Relaxed structures: Si2CGe

The amount of B in Si2CGe was varied, by putting it in place of one C atom in cells of 32 and 16 atoms. In each cell the atoms and the lattice relaxed.

B substituting for C in Si2CGe (Pmn21), 12.5% B, relaxed in PBE (GPAW):
32
Lattice="-6.8336 0.0012 -4.9917 6.8336 0.0012 -4.9917 0 -7.2013 -4.99" pbc="T T T"
Si 0 -4.247 -11.436
Ge -3.427 -6.219 -10.04
Ge 0 -6.205 -10.048
Ge 3.427 -6.219 -10.04
C 0 -2.92 -10.012
Si -1.704 -2.942 -8.949
Si 1.704 -2.942 -8.949
Si -1.719 -5.973 -8.452
Si 1.719 -5.973 -8.452
Si -5.123 -5.951 -8.439
Si 5.123 -5.951 -8.439
Ge -1.708 -0.962 -7.554
Ge 1.708 -0.962 -7.554
C -5.097 -4.279 -7.485
C -1.723 -4.287 -7.546
C 1.723 -4.287 -7.546
C 5.097 -4.279 -7.485
Si 0 -4.258 -6.495
Si -3.41 -4.26 -6.44
Si 3.41 -4.26 -6.44
Si 0 -1.207 -5.956
Si -3.407 -1.234 -5.929
Si 3.407 -1.234 -5.929
Ge 0 -6.208 -5.06
C -3.445 -2.928 -5.013
B 0 -2.94 -4.997
C 3.445 -2.928 -5.013
Si -1.745 -2.96 -3.936
Si 1.745 -2.96 -3.936
Ge -1.731 -0.988 -2.543
Ge 1.731 -0.988 -2.543
Si 0 -1.232 -0.951

B substituting for C in Si2CGe (Pmn21), 25% B, relaxed in PBE (GPAW):
16
Lattice="-3.384 0.0024 -5.0633 3.384 0.0024 -5.0633 0 -7.2279 0.0034" pbc="T T T"
Si 0 -4.258 -6.544
Si 0 -1.249 -6.02
Ge 0 -6.237 -5.114
C 0 -2.936 -5.083
Si -1.671 -2.972 -3.998
Si 1.671 -2.972 -3.998
Si -1.729 -5.979 -3.493
Si 1.729 -5.979 -3.493
C -1.684 -4.307 -2.562
C 1.684 -4.307 -2.562
Ge -1.663 -0.975 -2.599
Ge 1.663 -0.975 -2.599
Si 0 -4.278 -1.503
Si 0 -1.202 -0.922
Ge 0 -6.218 -0.109
B 0 -2.952 -0.008
